Crystal record: MnFeAuAl (F-43m)

MnFeAuAl was modelled from MnFeNiAl (I-4m2; itself made from Ni2MnGa by substitution) by replacing Ni by Au.

Method
Our DFT code relaxed the cell in PBEsol, with our DFT code's soft PAW datasets, plane waves to 420 eV, Gaussian smearing of 0.1 eV. That geometry also served for the hybrid HSE06 (our DFT code). A copy was also relaxed with the machine-learned potential MACE-MPA-0.

Computing times, on virtual CPUs of a shared Intel Xeon (Granite Rapids) server
Method | k-points | One run
PBEsol (our DFT code) | 12×12×12 | 2.9 min on 1 CPU
SCAN (GPAW) | 12×12×12 | not given
HSE06 (our DFT code) | 7×7×7 | 1.9 min on 4 CPUs
MACE-MPA-0 | n/a | under 1 s on 1 CPU
One run is the wall time to compute the 4-atom cell from scratch, at fixed geometry with those k-points, plus any analysis of its bands, orbitals and charges, which differs between methods.

The density of states is a broadened average over interpolated bands, and can be 20% or more from the value at the Fermi level itself. The orbitals' densities at the program's own Fermi level add up to more than the PBEsol density of states. Two such values in three are over 10% too low, and some by half. The formation energy's elemental references include antiferromagnetic fcc Mn. Bulk MnFeAuAl was computed with parallel spins. At its relaxed geometry under PBEsol, the lower of two antiparallel starts ends about 70 meV per magnetic atom higher, and no other order was tried.

Structure
The crystal is cubic (F-43m). Its primitive cell in JSON:
{"lattice_angstrom": [[-2.1188, 2.1188, 2.9964], [2.1188, -2.1188, 2.9964], [2.1188, 2.1188, -2.9964]], "species": ["Al", "Mn", "Fe", "Au"], "fractional": [[0.0, 0.0, 0.0], [0.5, 0.5, 0.0], [0.75, 0.25, 0.5], [0.25, 0.75, 0.5]]}

Properties
Formation energy (eV/atom): PBEsol gives −0.101, MACE-MPA-0 gives −0.109
Spin moment per atom (μB): PBEsol gives 1.22, HSE06 gives 1.37
Volume per atom (Å³): PBEsol gives 13.45, MACE-MPA-0 gives 14.06
Bulk modulus (GPa): PBEsol gives 175, MACE-MPA-0 gives 148
Density of states at E_F (states/eV per atom): PBEsol gives 0.40
Shear modulus (GPa): PBEsol gives 57, MACE-MPA-0 gives 43
Debye temperature from elasticity (K): PBEsol gives 332, MACE-MPA-0 gives 289

It has no band gap in PBEsol, and the states at the Fermi level are mainly Fe d and Mn d.

Stability
At 0 K, PBEsol finds no imaginary vibration at the zone centre.